Relaxed structures: InAlN2

Biaxial strain was applied to InAlN2 in the (10-10) plane. Positive strain is tensile. Indices refer to the conventional cell of the ordered crystal (R3m). The atoms and the rest of the lattice relaxed, so that the only stress is the imposed one.

InAlN2 (R3m), relaxed in r2SCAN (VASP):
{"group": "R3m", "cell": {"a": 3.302, "c": 16.426}, "sites": [["Al", "3a", 0, 0, 0.4989], ["In", "3a", 0, 0, 0.9989], ["N", "3a", 0, 0, 0.3861], ["N", "3a", 0, 0, 0.8661]]}

InAlN2 (R3m), relaxed in PBEsol+D3 (SIESTA):
{"group": "R3m", "cell": {"a": 3.296, "c": 16.397}, "sites": [["Al", "3a", 0, 0, 0.5005], ["In", "3a", 0, 0, 0.0014], ["N", "3a", 0, 0, 0.1339], ["N", "3a", 0, 0, 0.6141]]}

InAlN2 (R3m), -1.6% biaxial strain in the (10-10) plane, relaxed in r2SCAN (VASP):
{"group": "Cm", "cell": {"a": 5.791, "b": 3.249, "c": 5.748, "beta": 110.41}, "sites": [["Al", "2a", 0.0008, 0.5, 0.5019], ["In", "2a", 0.4989, 0.5, 0.0023], ["N", "2a", 0.1151, 0.5, 0.8429], ["N", "2a", 0.1351, 0, 0.4028]]}

InAlN2 (R3m), -1.6% biaxial strain in the (10-10) plane, relaxed in PBEsol (VASP):
{"group": "Cm", "cell": {"a": 5.791, "b": 3.248, "c": 5.738, "beta": 110.44}, "sites": [["Al", "2a", 0.4996, 0, 0.4991], ["In", "2a", 0.0012, 0, 0.9975], ["N", "2a", 0.3646, 0.5, 0.5973], ["N", "2a", 0.3846, 0, 0.156]]}

InAlN2 (R3m), -1.6% biaxial strain in the (10-10) plane, relaxed in PBEsol+D3 (SIESTA):
{"group": "Cm", "cell": {"a": 5.785, "b": 3.243, "c": 5.741, "beta": 110.49}, "sites": [["Al", "2a", 0, 0.5, 0.4998], ["In", "2a", 0.0009, 0, 0.9968], ["N", "2a", 0.3644, 0.5, 0.5968], ["N", "2a", 0.3847, 0, 0.1566]]}

InAlN2 (R3m), -0.8% biaxial strain in the (10-10) plane, relaxed in r2SCAN (VASP):
{"group": "Cm", "cell": {"a": 5.754, "b": 3.275, "c": 5.773, "beta": 109.8}, "sites": [["Al", "2a", 0.499, 0, 0.4974], ["In", "2a", 0.4999, 0.5, 0.9971], ["N", "2a", 0.3655, 0.5, 0.5978], ["N", "2a", 0.3855, 0, 0.1576]]}

InAlN2 (R3m), -0.8% biaxial strain in the (10-10) plane, relaxed in PBEsol (VASP):
{"group": "Cm", "cell": {"a": 5.754, "b": 3.275, "c": 5.762, "beta": 109.84}, "sites": [["Al", "2a", 0.4994, 0, 0.4984], ["In", "2a", 0.5, 0.5, 0.997], ["N", "2a", 0.3655, 0.5, 0.598], ["N", "2a", 0.3852, 0, 0.1566]]}

InAlN2 (R3m), -0.8% biaxial strain in the (10-10) plane, relaxed in PBEsol+D3 (SIESTA):
{"group": "Cm", "cell": {"a": 5.746, "b": 3.269, "c": 5.764, "beta": 109.84}, "sites": [["Al", "2a", 0.0002, 0.5, 0.5009], ["In", "2a", 0.0004, 0, 0.0038], ["N", "2a", 0.1147, 0.5, 0.8428], ["N", "2a", 0.1347, 0, 0.4025]]}

InAlN2 (R3m), +0.8% biaxial strain in the (10-10) plane, relaxed in r2SCAN (VASP):
{"group": "Cm", "cell": {"a": 5.685, "b": 3.328, "c": 5.823, "beta": 108.61}, "sites": [["Al", "2a", 0.0011, 0.5, 0.5039], ["In", "2a", 0.0022, 0, 0.0036], ["N", "2a", 0.1135, 0.5, 0.8414], ["N", "2a", 0.1332, 0, 0.4011]]}

InAlN2 (R3m), +0.8% biaxial strain in the (10-10) plane, relaxed in PBEsol (VASP):
{"group": "Cm", "cell": {"a": 5.682, "b": 3.327, "c": 5.812, "beta": 108.62}, "sites": [["Al", "2a", 0.4991, 0, 0.4971], ["In", "2a", 0.4978, 0.5, 0.9961], ["N", "2a", 0.3669, 0.5, 0.5992], ["N", "2a", 0.3863, 0, 0.1576]]}

InAlN2 (R3m), +0.8% biaxial strain in the (10-10) plane, relaxed in PBEsol+D3 (SIESTA):
{"group": "Cm", "cell": {"a": 5.671, "b": 3.322, "c": 5.811, "beta": 108.55}, "sites": [["Al", "2a", 0.0007, 0.5, 0.5023], ["In", "2a", 0.0025, 0, 0.0047], ["N", "2a", 0.1136, 0.5, 0.8418], ["N", "2a", 0.1331, 0, 0.4012]]}

InAlN2 (R3m), +1.6% biaxial strain in the (10-10) plane, relaxed in r2SCAN (VASP):
{"group": "Cm", "cell": {"a": 5.652, "b": 3.355, "c": 5.85, "beta": 108.03}, "sites": [["Al", "2a", 0.0011, 0.5, 0.5044], ["In", "2a", 0.0032, 0, 0.0039], ["N", "2a", 0.1129, 0.5, 0.8409], ["N", "2a", 0.1327, 0, 0.4007]]}

InAlN2 (R3m), +1.6% biaxial strain in the (10-10) plane, relaxed in PBEsol (VASP):
{"group": "Cm", "cell": {"a": 5.648, "b": 3.354, "c": 5.837, "beta": 108.0}, "sites": [["Al", "2a", 0.001, 0.5, 0.5035], ["In", "2a", 0.0032, 0, 0.0042], ["N", "2a", 0.1132, 0.5, 0.8419], ["N", "2a", 0.1325, 0, 0.4003]]}

InAlN2 (R3m), +1.6% biaxial strain in the (10-10) plane, relaxed in PBEsol+D3 (SIESTA):
{"group": "Cm", "cell": {"a": 5.634, "b": 3.349, "c": 5.835, "beta": 107.88}, "sites": [["Al", "2a", 0.001, 0.5, 0.503], ["In", "2a", 0.0035, 0, 0.0049], ["N", "2a", 0.1131, 0.5, 0.8414], ["N", "2a", 0.1324, 0, 0.4007]]}

InAlN2 (R3m), +1.6% biaxial strain in the (10-10) plane, other dimensions held, relaxed in r2SCAN (VASP):
{"group": "Cm", "cell": {"a": 5.719, "b": 3.355, "c": 5.88, "beta": 108.92}, "sites": [["Al", "2a", 0.0008, 0.5, 0.5044], ["In", "2a", 0.0031, 0, 0.0031], ["N", "2a", 0.1135, 0.5, 0.8416], ["N", "2a", 0.1326, 0, 0.401]]}

InAlN2 (R3m), +1.6% biaxial strain in the (10-10) plane, other dimensions held, relaxed in PBEsol (VASP):
{"group": "Cm", "cell": {"a": 5.718, "b": 3.354, "c": 5.87, "beta": 108.95}, "sites": [["Al", "2a", 0.0007, 0.5, 0.5035], ["In", "2a", 0.003, 0, 0.0033], ["N", "2a", 0.1138, 0.5, 0.8426], ["N", "2a", 0.1325, 0, 0.4006]]}

InAlN2 (R3m), +1.6% biaxial strain in the (10-10) plane, other dimensions held, relaxed in PBEsol+D3 (SIESTA):
{"group": "Cm", "cell": {"a": 5.709, "b": 3.349, "c": 5.87, "beta": 108.91}, "sites": [["Al", "2a", 0.0005, 0.5, 0.5028], ["In", "2a", 0.0034, 0, 0.004], ["N", "2a", 0.1137, 0.5, 0.8421], ["N", "2a", 0.1323, 0, 0.401]]}
